Relaxed structures: TiNbRu4Al2

Biaxial strain was applied to TiNbRu4Al2 in the (001) plane. Positive strain is tensile. The atoms and the rest of the lattice relaxed, so that the only stress is the imposed one.

TiNbRu4Al2 (P4/mmm), relaxed in WC (Quantum ESPRESSO):
{"group": "P4/mmm", "cell": {"a": 4.302, "c": 6.086}, "sites": [["Al", "1a", 0, 0, 0], ["Al", "1d", 0.5, 0.5, 0.5], ["Nb", "1b", 0, 0, 0.5], ["Ru", "4i", 0, 0.5, 0.2475], ["Ti", "1c", 0.5, 0.5, 0]]}

TiNbRu4Al2 (P4/mmm), relaxed in vdW-DF (SIESTA):
{"group": "P4/mmm", "cell": {"a": 4.393, "c": 6.214}, "sites": [["Al", "1a", 0, 0, 0], ["Al", "1d", 0.5, 0.5, 0.5], ["Nb", "1b", 0, 0, 0.5], ["Ru", "4i", 0, 0.5, 0.2477], ["Ti", "1c", 0.5, 0.5, 0]]}

TiNbRu4Al2 (P4/mmm), -2% biaxial strain in the (001) plane, relaxed in r2SCAN (VASP):
{"group": "P4/mmm", "cell": {"a": 4.23, "c": 6.212}, "sites": [["Al", "1a", 0, 0, 0], ["Al", "1d", 0.5, 0.5, 0.5], ["Nb", "1b", 0, 0, 0.5], ["Ru", "4i", 0, 0.5, 0.2474], ["Ti", "1c", 0.5, 0.5, 0]]}

TiNbRu4Al2 (P4/mmm), -2% biaxial strain in the (001) plane, relaxed in PBEsol (VASP):
{"group": "P4/mmm", "cell": {"a": 4.209, "c": 6.184}, "sites": [["Al", "1a", 0, 0, 0], ["Al", "1d", 0.5, 0.5, 0.5], ["Nb", "1b", 0, 0, 0.5], ["Ru", "4i", 0, 0.5, 0.2471], ["Ti", "1c", 0.5, 0.5, 0]]}

TiNbRu4Al2 (P4/mmm), -2% biaxial strain in the (001) plane, relaxed in vdW-DF (SIESTA):
{"group": "P4/mmm", "cell": {"a": 4.305, "c": 6.321}, "sites": [["Al", "1a", 0, 0, 0], ["Al", "1d", 0.5, 0.5, 0.5], ["Nb", "1b", 0, 0, 0.5], ["Ru", "4i", 0, 0.5, 0.2472], ["Ti", "1c", 0.5, 0.5, 0]]}

TiNbRu4Al2 (P4/mmm), -1% biaxial strain in the (001) plane, relaxed in r2SCAN (VASP):
{"group": "P4/mmm", "cell": {"a": 4.273, "c": 6.158}, "sites": [["Al", "1a", 0, 0, 0], ["Al", "1d", 0.5, 0.5, 0.5], ["Nb", "1b", 0, 0, 0.5], ["Ru", "4i", 0, 0.5, 0.2476], ["Ti", "1c", 0.5, 0.5, 0]]}

TiNbRu4Al2 (P4/mmm), -1% biaxial strain in the (001) plane, relaxed in PBEsol (VASP):
{"group": "P4/mmm", "cell": {"a": 4.251, "c": 6.127}, "sites": [["Al", "1a", 0, 0, 0], ["Al", "1d", 0.5, 0.5, 0.5], ["Nb", "1b", 0, 0, 0.5], ["Ru", "4i", 0, 0.5, 0.2473], ["Ti", "1c", 0.5, 0.5, 0]]}

TiNbRu4Al2 (P4/mmm), -1% biaxial strain in the (001) plane, relaxed in vdW-DF (SIESTA):
{"group": "P4/mmm", "cell": {"a": 4.349, "c": 6.266}, "sites": [["Al", "1a", 0, 0, 0], ["Al", "1d", 0.5, 0.5, 0.5], ["Nb", "1b", 0, 0, 0.5], ["Ru", "4i", 0, 0.5, 0.2474], ["Ti", "1c", 0.5, 0.5, 0]]}

TiNbRu4Al2 (P4/mmm), +1% biaxial strain in the (001) plane, relaxed in r2SCAN (VASP):
{"group": "P4/mmm", "cell": {"a": 4.359, "c": 6.061}, "sites": [["Al", "1a", 0, 0, 0], ["Al", "1d", 0.5, 0.5, 0.5], ["Nb", "1b", 0, 0, 0.5], ["Ru", "4i", 0, 0.5, 0.248], ["Ti", "1c", 0.5, 0.5, 0]]}

TiNbRu4Al2 (P4/mmm), +1% biaxial strain in the (001) plane, relaxed in PBEsol (VASP):
{"group": "P4/mmm", "cell": {"a": 4.337, "c": 6.025}, "sites": [["Al", "1a", 0, 0, 0], ["Al", "1d", 0.5, 0.5, 0.5], ["Nb", "1b", 0, 0, 0.5], ["Ru", "4i", 0, 0.5, 0.2477], ["Ti", "1c", 0.5, 0.5, 0]]}

TiNbRu4Al2 (P4/mmm), +1% biaxial strain in the (001) plane, relaxed in vdW-DF (SIESTA):
{"group": "P4/mmm", "cell": {"a": 4.437, "c": 6.168}, "sites": [["Al", "1a", 0, 0, 0], ["Al", "1d", 0.5, 0.5, 0.5], ["Nb", "1b", 0, 0, 0.5], ["Ru", "4i", 0, 0.5, 0.2478], ["Ti", "1c", 0.5, 0.5, 0]]}

TiNbRu4Al2 (P4/mmm), +2% biaxial strain in the (001) plane, relaxed in r2SCAN (VASP):
{"group": "P4/mmm", "cell": {"a": 4.403, "c": 6.017}, "sites": [["Al", "1a", 0, 0, 0], ["Al", "1d", 0.5, 0.5, 0.5], ["Nb", "1b", 0, 0, 0.5], ["Ru", "4i", 0, 0.5, 0.2481], ["Ti", "1c", 0.5, 0.5, 0]]}

TiNbRu4Al2 (P4/mmm), +2% biaxial strain in the (001) plane, relaxed in PBEsol (VASP):
{"group": "P4/mmm", "cell": {"a": 4.38, "c": 5.98}, "sites": [["Al", "1a", 0, 0, 0], ["Al", "1d", 0.5, 0.5, 0.5], ["Nb", "1b", 0, 0, 0.5], ["Ru", "4i", 0, 0.5, 0.2479], ["Ti", "1c", 0.5, 0.5, 0]]}

TiNbRu4Al2 (P4/mmm), +2% biaxial strain in the (001) plane, relaxed in WC (Quantum ESPRESSO):
{"group": "P4/mmm", "cell": {"a": 4.388, "c": 5.992}, "sites": [["Al", "1a", 0, 0, 0], ["Al", "1d", 0.5, 0.5, 0.5], ["Nb", "1b", 0, 0, 0.5], ["Ru", "4i", 0, 0.5, 0.2479], ["Ti", "1c", 0.5, 0.5, 0]]}

TiNbRu4Al2 (P4/mmm), +2% biaxial strain in the (001) plane, relaxed in vdW-DF (SIESTA):
{"group": "P4/mmm", "cell": {"a": 4.481, "c": 6.123}, "sites": [["Al", "1a", 0, 0, 0], ["Al", "1d", 0.5, 0.5, 0.5], ["Nb", "1b", 0, 0, 0.5], ["Ru", "4i", 0, 0.5, 0.248], ["Ti", "1c", 0.5, 0.5, 0]]}

TiNbRu4Al2 (P4/mmm), +2% biaxial strain in the (001) plane, other dimensions held, relaxed in r2SCAN (VASP):
{"group": "P4/mmm", "cell": {"a": 4.403, "c": 6.108}, "sites": [["Al", "1a", 0, 0, 0], ["Al", "1d", 0.5, 0.5, 0.5], ["Nb", "1b", 0, 0, 0.5], ["Ru", "4i", 0, 0.5, 0.2483], ["Ti", "1c", 0.5, 0.5, 0]]}

TiNbRu4Al2 (P4/mmm), +2% biaxial strain in the (001) plane, other dimensions held, relaxed in PBEsol (VASP):
{"group": "P4/mmm", "cell": {"a": 4.38, "c": 6.074}, "sites": [["Al", "1a", 0, 0, 0], ["Al", "1d", 0.5, 0.5, 0.5], ["Nb", "1b", 0, 0, 0.5], ["Ru", "4i", 0, 0.5, 0.2481], ["Ti", "1c", 0.5, 0.5, 0]]}

TiNbRu4Al2 (P4/mmm), +2% biaxial strain in the (001) plane, other dimensions held, relaxed in vdW-DF (SIESTA):
{"group": "P4/mmm", "cell": {"a": 4.481, "c": 6.214}, "sites": [["Al", "1a", 0, 0, 0], ["Al", "1d", 0.5, 0.5, 0.5], ["Nb", "1b", 0, 0, 0.5], ["Ru", "4i", 0, 0.5, 0.2482], ["Ti", "1c", 0.5, 0.5, 0]]}
